Crystal record: Ba2ZrSi2O8 (P4bm)

This crystal was modelled from Ba2TiSi2O8 (P4bm) by replacing Ti by Hf, then replacing Hf by Zr.

How was it computed?
We optimised the atoms and lattice with plane-wave LDA in GPAW, keeping the symmetry. For comparison we relaxed it with the machine-learned potential SevenNet-0.

Computing times, on virtual CPUs of a shared server
Method | k-points | One run
LDA (GPAW) | 3×3×4 | 12 min on 8 CPUs
SevenNet-0 | n/a | under 1 s on 1 CPU
One run is the wall time to compute the 26-atom cell from scratch, at fixed geometry with those k-points, plus any analysis of its bands, orbitals and charges, which differs between methods.

Where are the atoms?
{"space_group": "P4bm (No. 100)", "abc_angstrom": [8.708, 8.708, 5.031], "angles": [90, 90, 90], "sites": [["O", "2a", 0, 0, 0.1702], ["O", "8d", 0.0752, 0.2134, 0.6516], ["O", "2b", 0, 0.5, 0.6377], ["O", "4c", 0.1239, 0.3761, 0.1963], ["Si", "4c", 0.1252, 0.3748, 0.5135], ["Zr", "2a", 0, 0, 0.5349], ["Ba", "4c", 0.3263, 0.1737, 0.9936]]}

Ba has 8 O at 2.69 to 2.94 Å; Zr has 5 O at 1.83 to 2.06 Å; Si has 4 O at 1.60 to 1.66 Å.

What does the calculation predict?
Property | Method and value
Band gap (eV) | LDA gives 4.31
Formation energy (eV/atom) | LDA gives −3.365, SevenNet-0 gives −3.089
Volume per atom (Å³) | LDA gives 14.67, SevenNet-0 gives 15.99
Harmonic-mean electron mass (m_e) | LDA gives 0.508
Harmonic-mean hole mass (m_e) | LDA gives 2.62

In LDA the gap is indirect; the valence edge is mainly O p.

What is known of its stability?
At 0 K, SevenNet-0 finds almost no stiffness against one strain.